Relaxed structures: SrHfO3

In SrHfO3, one Sr atom in 8 (4-fold site) was replaced by Mg, Ca or Ag. All runs used one cell of 40 atoms, in which the atoms and the lattice relaxed.

SrHfO3 (Cmcm), relaxed in HSE06 (our DFT code):
{"group": "Cmcm", "cell": {"a": 8.133, "b": 8.217, "c": 8.188}, "sites": [["Hf", "8d", 0.25, 0.25, 0], ["O", "8e", 0.2125, 0, 0], ["O", "8f", 0, 0.285, 0.0427], ["O", "8g", 0.2058, 0.2546, 0.75], ["Sr", "4c", 0, 0.0061, 0.25], ["Sr", "4c", 0, 0.4895, 0.75]]}

SrHfO3 (Cmcm), relaxed in SOGGA11 (VASP):
{"group": "Cmcm", "cell": {"a": 8.23, "b": 8.303, "c": 8.258}, "sites": [["Hf", "8d", 0.25, 0.25, 0], ["O", "8e", 0.2251, 0, 0], ["O", "8f", 0, 0.2736, 0.0381], ["O", "8g", 0.2113, 0.2533, 0.75], ["Sr", "4c", 0, 0.0048, 0.25], ["Sr", "4c", 0, 0.4931, 0.75]]}

SrHfO3 (Cmcm), relaxed in r2SCAN+D3(BJ) (our DFT code):
{"group": "Cmcm", "cell": {"a": 8.105, "b": 8.206, "c": 8.161}, "sites": [["Hf", "8d", 0.25, 0.25, 0], ["O", "8e", 0.2139, 0, 0], ["O", "8f", 0, 0.2836, 0.0441], ["O", "8g", 0.2045, 0.254, 0.75], ["Sr", "4c", 0, 0.0067, 0.25], ["Sr", "4c", 0, 0.4898, 0.75]]}

Mg substituting for Sr (4-fold site) in SrHfO3 (Cmcm), 1 in 8, relaxed in HSE06 (our DFT code):
{"group": "Imm2", "cell": {"a": 8.074, "b": 16.281, "c": 8.139}, "sites": [["Hf", "8e", 0.2479, 0.1234, 0.7447], ["Hf", "8e", 0.2497, 0.1243, 0.2559], ["Mg", "2a", 0, 0, 0.494], ["O", "4c", 0.1858, 0, 0.301], ["O", "4c", 0.2003, 0.5, 0.2414], ["O", "4d", 0, 0.0947, 0.6792], ["O", "4d", 0, 0.1522, 0.2772], ["O", "4d", 0, 0.3557, 0.288], ["O", "4d", 0, 0.402, 0.7129], ["O", "8e", 0.2001, 0.3671, 0], ["O", "8e", 0.2013, 0.2496, 0.7467], ["O", "8e", 0.2103, 0.117, 0.9998], ["Sr", "2a", 0, 0, 0.0069], ["Sr", "2b", 0, 0.5, 0.4773], ["Sr", "2b", 0, 0.5, 0.9907], ["Sr", "4d", 0, 0.2486, 0.013], ["Sr", "4d", 0, 0.2512, 0.5088]]}

Mg substituting for Sr (4-fold site) in SrHfO3 (Cmcm), 1 in 8, relaxed in PBEsol (our DFT code):
{"group": "Imm2", "cell": {"a": 8.035, "b": 16.215, "c": 8.117}, "sites": [["Hf", "8e", 0.2477, 0.1235, 0.255], ["Hf", "8e", 0.2498, 0.3758, 0.2442], ["Mg", "2a", 0, 0, 0.506], ["O", "4c", 0.185, 0, 0.6994], ["O", "4c", 0.1987, 0.5, 0.7593], ["O", "4d", 0, 0.0946, 0.3217], ["O", "4d", 0, 0.1528, 0.7231], ["O", "4d", 0, 0.3548, 0.7115], ["O", "4d", 0, 0.4028, 0.2883], ["O", "8e", 0.1987, 0.3671, 0], ["O", "8e", 0.1995, 0.2497, 0.2528], ["O", "8e", 0.2099, 0.1169, 0.0002], ["Sr", "2a", 0, 0, 0.9906], ["Sr", "2b", 0, 0.5, 0.0095], ["Sr", "2b", 0, 0.5, 0.5235], ["Sr", "4d", 0, 0.2483, 0.9867], ["Sr", "4d", 0, 0.251, 0.4909]]}

Mg substituting for Sr (4-fold site) in SrHfO3 (Cmcm), 1 in 8, relaxed in r2SCAN (our DFT code):
{"group": "Imm2", "cell": {"a": 8.07, "b": 16.281, "c": 8.143}, "sites": [["Hf", "8e", 0.2479, 0.1235, 0.2554], ["Hf", "8e", 0.2497, 0.1242, 0.7441], ["Mg", "2a", 0, 0, 0.5058], ["O", "4c", 0.1858, 0, 0.6988], ["O", "4c", 0.2007, 0.5, 0.7587], ["O", "4d", 0, 0.0946, 0.3203], ["O", "4d", 0, 0.1521, 0.7232], ["O", "4d", 0, 0.3557, 0.7128], ["O", "4d", 0, 0.402, 0.2867], ["O", "8e", 0.2005, 0.3671, 0], ["O", "8e", 0.2014, 0.2497, 0.2527], ["O", "8e", 0.2111, 0.1171, 0.0002], ["Sr", "2a", 0, 0, 0.9949], ["Sr", "2b", 0, 0.5, 0.0096], ["Sr", "2b", 0, 0.5, 0.5227], ["Sr", "4d", 0, 0.2483, 0.987], ["Sr", "4d", 0, 0.2514, 0.4913]]}

Mg substituting for Sr (4-fold site) in SrHfO3 (Cmcm), 1 in 8, relaxed in SOGGA11 (VASP):
{"group": "Imm2", "cell": {"a": 8.152, "b": 16.418, "c": 8.213}, "sites": [["Hf", "8e", 0.2476, 0.1235, 0.7452], ["Hf", "8e", 0.2493, 0.1242, 0.2551], ["Mg", "2a", 0, 0, 0.4942], ["O", "4c", 0.1895, 0, 0.2968], ["O", "4c", 0.2053, 0.5, 0.2429], ["O", "4d", 0, 0.096, 0.6866], ["O", "4d", 0, 0.1493, 0.2743], ["O", "4d", 0, 0.3575, 0.2811], ["O", "4d", 0, 0.3996, 0.7185], ["O", "8e", 0.2067, 0.2497, 0.7472], ["O", "8e", 0.208, 0.3678, 0], ["O", "8e", 0.2162, 0.1179, 0.9998], ["Sr", "2a", 0, 0, 0.0043], ["Sr", "2b", 0, 0.5, 0.4788], ["Sr", "2b", 0, 0.5, 0.9928], ["Sr", "4d", 0, 0.2504, 0.0132], ["Sr", "4d", 0, 0.2509, 0.507]]}

Mg substituting for Sr (4-fold site) in SrHfO3 (Cmcm), 1 in 8, relaxed in r2SCAN+D3(BJ) (our DFT code):
{"group": "Imm2", "cell": {"a": 8.044, "b": 16.237, "c": 8.124}, "sites": [["Hf", "8e", 0.2478, 0.1236, 0.2554], ["Hf", "8e", 0.2497, 0.1241, 0.7441], ["Mg", "2a", 0, 0, 0.5057], ["O", "4c", 0.1853, 0, 0.6982], ["O", "4c", 0.2005, 0.5, 0.7589], ["O", "4d", 0, 0.0944, 0.3209], ["O", "4d", 0, 0.1523, 0.7231], ["O", "4d", 0, 0.3555, 0.7124], ["O", "4d", 0, 0.4024, 0.2872], ["O", "8e", 0.1998, 0.367, 0], ["O", "8e", 0.2008, 0.2497, 0.2525], ["O", "8e", 0.2107, 0.1171, 0.0001], ["Sr", "2a", 0, 0, 0.9956], ["Sr", "2b", 0, 0.5, 0.0096], ["Sr", "2b", 0, 0.5, 0.523], ["Sr", "4d", 0, 0.2481, 0.9869], ["Sr", "4d", 0, 0.2514, 0.4913]]}

Ca substituting for Sr (4-fold site) in SrHfO3 (Cmcm), 1 in 8, relaxed in HSE06 (our DFT code):
{"group": "Imm2", "cell": {"a": 8.113, "b": 16.348, "c": 8.185}, "sites": [["Ca", "2a", 0, 0, 0.5109], ["Hf", "8e", 0.2492, 0.1245, 0.2517], ["Hf", "8e", 0.2499, 0.3753, 0.2482], ["O", "4c", 0.1995, 0, 0.7294], ["O", "4c", 0.2039, 0.5, 0.7508], ["O", "4d", 0, 0.1006, 0.2974], ["O", "4d", 0, 0.1475, 0.715], ["O", "4d", 0, 0.3545, 0.7126], ["O", "4d", 0, 0.3982, 0.2872], ["O", "8e", 0.2048, 0.2499, 0.2542], ["O", "8e", 0.2071, 0.3721, 0], ["O", "8e", 0.2102, 0.1219, 0], ["Sr", "2a", 0, 0, 0.0028], ["Sr", "2b", 0, 0.5, 0.0078], ["Sr", "2b", 0, 0.5, 0.516], ["Sr", "4d", 0, 0.2499, 0.9906], ["Sr", "4d", 0, 0.2501, 0.4897]]}

Ca substituting for Sr (4-fold site) in SrHfO3 (Cmcm), 1 in 8, relaxed in PBEsol (our DFT code):
{"group": "Imm2", "cell": {"a": 8.073, "b": 16.276, "c": 8.16}, "sites": [["Ca", "2a", 0, 0, 0.5105], ["Hf", "8e", 0.2491, 0.1245, 0.2518], ["Hf", "8e", 0.2498, 0.3754, 0.2481], ["O", "4c", 0.1969, 0, 0.7284], ["O", "4c", 0.2015, 0.5, 0.7518], ["O", "4d", 0, 0.0996, 0.2987], ["O", "4d", 0, 0.149, 0.7154], ["O", "4d", 0, 0.3534, 0.7119], ["O", "4d", 0, 0.3995, 0.2881], ["O", "8e", 0.2022, 0.2499, 0.2538], ["O", "8e", 0.2057, 0.3718, 0], ["O", "8e", 0.2094, 0.1216, 0], ["Sr", "2a", 0, 0, 0.002], ["Sr", "2b", 0, 0.5, 0.0081], ["Sr", "2b", 0, 0.5, 0.517], ["Sr", "4d", 0, 0.2497, 0.9903], ["Sr", "4d", 0, 0.2501, 0.4892]]}

Ca substituting for Sr (4-fold site) in SrHfO3 (Cmcm), 1 in 8, relaxed in r2SCAN (our DFT code):
{"group": "Imm2", "cell": {"a": 8.109, "b": 16.343, "c": 8.191}, "sites": [["Ca", "2a", 0, 0, 0.5105], ["Hf", "8e", 0.2492, 0.1245, 0.2518], ["Hf", "8e", 0.25, 0.3753, 0.2481], ["O", "4c", 0.199, 0, 0.7294], ["O", "4c", 0.2038, 0.5, 0.7514], ["O", "4d", 0, 0.1003, 0.2966], ["O", "4d", 0, 0.1478, 0.7162], ["O", "4d", 0, 0.3544, 0.7138], ["O", "4d", 0, 0.3984, 0.2862], ["O", "8e", 0.2046, 0.2499, 0.2536], ["O", "8e", 0.2081, 0.372, 0], ["O", "8e", 0.2113, 0.1219, 0], ["Sr", "2a", 0, 0, 0.0033], ["Sr", "2b", 0, 0.5, 0.0082], ["Sr", "2b", 0, 0.5, 0.5159], ["Sr", "4d", 0, 0.2498, 0.9903], ["Sr", "4d", 0, 0.2502, 0.4899]]}

Ca substituting for Sr (4-fold site) in SrHfO3 (Cmcm), 1 in 8, relaxed in SOGGA11 (VASP):
{"group": "Imm2", "cell": {"a": 8.203, "b": 16.489, "c": 8.27}, "sites": [["Ca", "2a", 0, 0, 0.5089], ["Hf", "8e", 0.2491, 0.1245, 0.2513], ["Hf", "8e", 0.2498, 0.1247, 0.7487], ["O", "4c", 0.2046, 0, 0.7332], ["O", "4c", 0.2095, 0.5, 0.7502], ["O", "4d", 0, 0.1028, 0.2874], ["O", "4d", 0, 0.145, 0.7226], ["O", "4d", 0, 0.3566, 0.7221], ["O", "4d", 0, 0.3956, 0.2783], ["O", "8e", 0.2105, 0.2499, 0.2533], ["O", "8e", 0.2183, 0.3728, 0], ["O", "8e", 0.2197, 0.1225, 0], ["Sr", "2a", 0, 0, 0.003], ["Sr", "2b", 0, 0.5, 0.0059], ["Sr", "2b", 0, 0.5, 0.513], ["Sr", "4d", 0, 0.2498, 0.4924], ["Sr", "4d", 0, 0.251, 0.9917]]}

Ca substituting for Sr (4-fold site) in SrHfO3 (Cmcm), 1 in 8, relaxed in r2SCAN+D3(BJ) (our DFT code):
{"group": "Imm2", "cell": {"a": 8.084, "b": 16.3, "c": 8.17}, "sites": [["Ca", "2a", 0, 0, 0.4895], ["Hf", "8e", 0.2491, 0.1245, 0.7482], ["Hf", "8e", 0.2499, 0.3754, 0.7519], ["O", "4c", 0.1984, 0, 0.2708], ["O", "4c", 0.2032, 0.5, 0.2484], ["O", "4d", 0, 0.1, 0.7029], ["O", "4d", 0, 0.1481, 0.2841], ["O", "4d", 0, 0.3541, 0.2868], ["O", "4d", 0, 0.3987, 0.7132], ["O", "8e", 0.2039, 0.2499, 0.7465], ["O", "8e", 0.2075, 0.372, 0], ["O", "8e", 0.2108, 0.1218, 0], ["Sr", "2a", 0, 0, 0.9964], ["Sr", "2b", 0, 0.5, 0.4838], ["Sr", "2b", 0, 0.5, 0.9916], ["Sr", "4d", 0, 0.2497, 0.0099], ["Sr", "4d", 0, 0.2502, 0.5102]]}

Ag substituting for Sr (4-fold site) in SrHfO3 (Cmcm), 1 in 8, spin-polarized, relaxed in HSE06 (our DFT code):
{"group": "Imm2", "cell": {"a": 8.14, "b": 16.296, "c": 8.177}, "sites": [["Ag", "2a", 0, 0, 0.4858], ["Hf", "8e", 0.2453, 0.3764, 0.7521], ["Hf", "8e", 0.2482, 0.125, 0.747], ["O", "4c", 0.1943, 0.5, 0.7474], ["O", "4c", 0.2058, 0, 0.7384], ["O", "4d", 0, 0.094, 0.2982], ["O", "4d", 0, 0.1518, 0.722], ["O", "4d", 0, 0.3532, 0.7127], ["O", "4d", 0, 0.3953, 0.2871], ["O", "8e", 0.2011, 0.2482, 0.2546], ["O", "8e", 0.2053, 0.3707, 0.0003], ["O", "8e", 0.2102, 0.1228, 0.0017], ["Sr", "2a", 0, 0, 0.9959], ["Sr", "2b", 0, 0.5, 0.0123], ["Sr", "2b", 0, 0.5, 0.5075], ["Sr", "4d", 0, 0.249, 0.9944], ["Sr", "4d", 0, 0.2507, 0.4879]]}

Ag substituting for Sr (4-fold site) in SrHfO3 (Cmcm), 1 in 8, spin-polarized, relaxed in PBEsol (our DFT code):
{"group": "Imm2", "cell": {"a": 8.088, "b": 16.233, "c": 8.15}, "sites": [["Ag", "2a", 0, 0, 0.5072], ["Hf", "8e", 0.2465, 0.3765, 0.2475], ["Hf", "8e", 0.248, 0.1249, 0.2538], ["O", "4c", 0.1928, 0.5, 0.2514], ["O", "4c", 0.2006, 0, 0.2646], ["O", "4d", 0, 0.0944, 0.7013], ["O", "4d", 0, 0.154, 0.2773], ["O", "4d", 0, 0.3527, 0.2885], ["O", "4d", 0, 0.3967, 0.7119], ["O", "8e", 0.1995, 0.2484, 0.746], ["O", "8e", 0.2029, 0.3702, 0.9998], ["O", "8e", 0.2097, 0.1222, 0.9987], ["Sr", "2a", 0, 0, 0.0026], ["Sr", "2b", 0, 0.5, 0.49], ["Sr", "2b", 0, 0.5, 0.989], ["Sr", "4d", 0, 0.2487, 0.0065], ["Sr", "4d", 0, 0.2512, 0.5127]]}

Ag substituting for Sr (4-fold site) in SrHfO3 (Cmcm), 1 in 8, spin-polarized, relaxed in r2SCAN (our DFT code):
{"group": "Imm2", "cell": {"a": 8.13, "b": 16.301, "c": 8.181}, "sites": [["Ag", "2a", 0, 0, 0.4899], ["Hf", "8e", 0.246, 0.3764, 0.7523], ["Hf", "8e", 0.2481, 0.1249, 0.7467], ["O", "4c", 0.1952, 0.5, 0.7479], ["O", "4c", 0.2048, 0, 0.738], ["O", "4d", 0, 0.0952, 0.2966], ["O", "4d", 0, 0.152, 0.7228], ["O", "4d", 0, 0.3533, 0.7134], ["O", "4d", 0, 0.3955, 0.2865], ["O", "8e", 0.2017, 0.2484, 0.254], ["O", "8e", 0.2058, 0.3707, 0.0002], ["O", "8e", 0.2111, 0.1227, 0.0015], ["Sr", "2a", 0, 0, 0.9977], ["Sr", "2b", 0, 0.5, 0.0118], ["Sr", "2b", 0, 0.5, 0.5082], ["Sr", "4d", 0, 0.2489, 0.9938], ["Sr", "4d", 0, 0.2507, 0.488]]}

Ag substituting for Sr (4-fold site) in SrHfO3 (Cmcm), 1 in 8, spin-polarized, relaxed in SOGGA11 (VASP):
{"group": "Imm2", "cell": {"a": 8.242, "b": 16.473, "c": 8.277}, "sites": [["Ag", "2a", 0, 0, 0.5332], ["Hf", "8e", 0.2459, 0.3762, 0.2482], ["Hf", "8e", 0.2481, 0.125, 0.251], ["O", "4c", 0.2015, 0.5, 0.2561], ["O", "4c", 0.2215, 0, 0.2465], ["O", "4d", 0, 0.101, 0.7219], ["O", "4d", 0, 0.147, 0.2688], ["O", "4d", 0, 0.355, 0.2763], ["O", "4d", 0, 0.3902, 0.7219], ["O", "8e", 0.2095, 0.2486, 0.745], ["O", "8e", 0.2177, 0.3725, 0.9992], ["O", "8e", 0.2217, 0.1256, 0.998], ["Sr", "2a", 0, 0, 0.0029], ["Sr", "2b", 0, 0.5, 0.5002], ["Sr", "2b", 0, 0.5, 0.99], ["Sr", "4d", 0, 0.25, 0.0032], ["Sr", "4d", 0, 0.2506, 0.5092]]}

Ag substituting for Sr (4-fold site) in SrHfO3 (Cmcm), 1 in 8, spin-polarized, relaxed in r2SCAN+D3(BJ) (our DFT code):
{"group": "Imm2", "cell": {"a": 8.103, "b": 16.256, "c": 8.162}, "sites": [["Ag", "2a", 0, 0, 0.4914], ["Hf", "8e", 0.2462, 0.3764, 0.7523], ["Hf", "8e", 0.2482, 0.1249, 0.7467], ["O", "4c", 0.1944, 0.5, 0.748], ["O", "4c", 0.2035, 0, 0.7374], ["O", "4d", 0, 0.0948, 0.2973], ["O", "4d", 0, 0.1524, 0.7227], ["O", "4d", 0, 0.353, 0.713], ["O", "4d", 0, 0.3959, 0.2869], ["O", "8e", 0.201, 0.2484, 0.2539], ["O", "8e", 0.2053, 0.3706, 0.0002], ["O", "8e", 0.2108, 0.1226, 0.0014], ["Sr", "2a", 0, 0, 0.9979], ["Sr", "2b", 0, 0.5, 0.0116], ["Sr", "2b", 0, 0.5, 0.5087], ["Sr", "4d", 0, 0.249, 0.9931], ["Sr", "4d", 0, 0.2507, 0.488]]}
